Relaxed structures: TaSe2

In TaSe2, one Ta atom in 8 (site 2 of 2) was replaced by Co or Re. All runs used one cell of 24 atoms, in which the atoms and the lattice relaxed.

Co substituting for Ta (site 2 of 2) in TaSe2 (R3m), 1 in 8, relaxed in r2SCAN+rVV10:
{"group": "R3m", "cell": {"a": 6.884, "c": 38.063}, "sites": [["Co", "3a", 0, 0, 0.1666], ["Se", "3a", 0, 0, 0.29], ["Se", "3a", 0, 0, 0.4571], ["Se", "3a", 0, 0, 0.5427], ["Se", "3a", 0, 0, 0.7103], ["Se", "9b", 0.1667, 0.3333, 0.0432], ["Se", "9b", 0.167, 0.3339, 0.6231], ["Se", "9b", 0.1732, 0.3463, 0.8756], ["Se", "9b", 0.1735, 0.3469, 0.7911], ["Ta", "3a", 0, 0, 0.9999], ["Ta", "9b", 0.1671, 0.3341, 0.3332], ["Ta", "9b", 0.1718, 0.3436, 0.4999]]}

Co substituting for Ta (site 2 of 2) in TaSe2 (R3m), 1 in 8, relaxed in rVV10:
{"group": "R3m", "cell": {"a": 6.973, "c": 38.212}, "sites": [["Co", "3a", 0, 0, 0.8334], ["Se", "3a", 0, 0, 0.2887], ["Se", "3a", 0, 0, 0.4567], ["Se", "3a", 0, 0, 0.5437], ["Se", "3a", 0, 0, 0.7106], ["Se", "9b", 0.0001, 0.5001, 0.2894], ["Se", "9b", 0.0009, 0.5004, 0.711], ["Se", "9b", 0.0111, 0.5055, 0.4571], ["Se", "9b", 0.0117, 0.5058, 0.543], ["Ta", "3a", 0, 0, 0], ["Ta", "9b", 0.0016, 0.5008, 0], ["Ta", "9b", 0.0085, 0.5042, 0.8336]]}

Re substituting for Ta (site 2 of 2) in TaSe2 (R3m), 1 in 8, relaxed in r2SCAN+rVV10:
{"group": "R3m", "cell": {"a": 6.88, "c": 38.214}, "sites": [["Re", "3a", 0, 0, 0.1665], ["Se", "3a", 0, 0, 0.29], ["Se", "3a", 0, 0, 0.4551], ["Se", "3a", 0, 0, 0.5447], ["Se", "3a", 0, 0, 0.7099], ["Se", "9b", 0.0001, 0.5, 0.2901], ["Se", "9b", 0.0003, 0.5001, 0.7099], ["Se", "9b", 0.1684, 0.3368, 0.8754], ["Se", "9b", 0.1684, 0.3369, 0.791], ["Ta", "3a", 0, 0, 0], ["Ta", "9b", 0.0005, 0.5002, 0], ["Ta", "9b", 0.0115, 0.5057, 0.1665]]}

Re substituting for Ta (site 2 of 2) in TaSe2 (R3m), 1 in 8, relaxed in rVV10:
{"group": "R3m", "cell": {"a": 6.97, "c": 38.367}, "sites": [["Re", "3a", 0, 0, 0.1664], ["Se", "3a", 0, 0, 0.2892], ["Se", "3a", 0, 0, 0.4545], ["Se", "3a", 0, 0, 0.5452], ["Se", "3a", 0, 0, 0.7107], ["Se", "9b", 0.0001, 0.5, 0.2894], ["Se", "9b", 0.0004, 0.5002, 0.7107], ["Se", "9b", 0.1682, 0.3364, 0.7902], ["Se", "9b", 0.1682, 0.3365, 0.8761], ["Ta", "3a", 0, 0, 0.0001], ["Ta", "9b", 0.0008, 0.5004, 0.0001], ["Ta", "9b", 0.0108, 0.5054, 0.1664]]}
